Relaxed structures: NbTaS4

In NbTaS4 at 1.5 GPa, every S atom was replaced by Se or Te. Each began in the structure of NbTaS4, and the atoms and the lattice relaxed at 1.5 GPa within its symmetry.

NbTaTe4 (R3m), at 1.5 GPa, relaxed in PBE+D3(BJ) (VASP):
{"group": "R3m", "cell": {"a": 3.603, "c": 39.562}, "sites": [["Nb", "3a", 0, 0, 0.0002], ["Ta", "3a", 0, 0, 0.5002], ["Te", "3a", 0, 0, 0.287], ["Te", "3a", 0, 0, 0.3799], ["Te", "3a", 0, 0, 0.7869], ["Te", "3a", 0, 0, 0.8799]]}
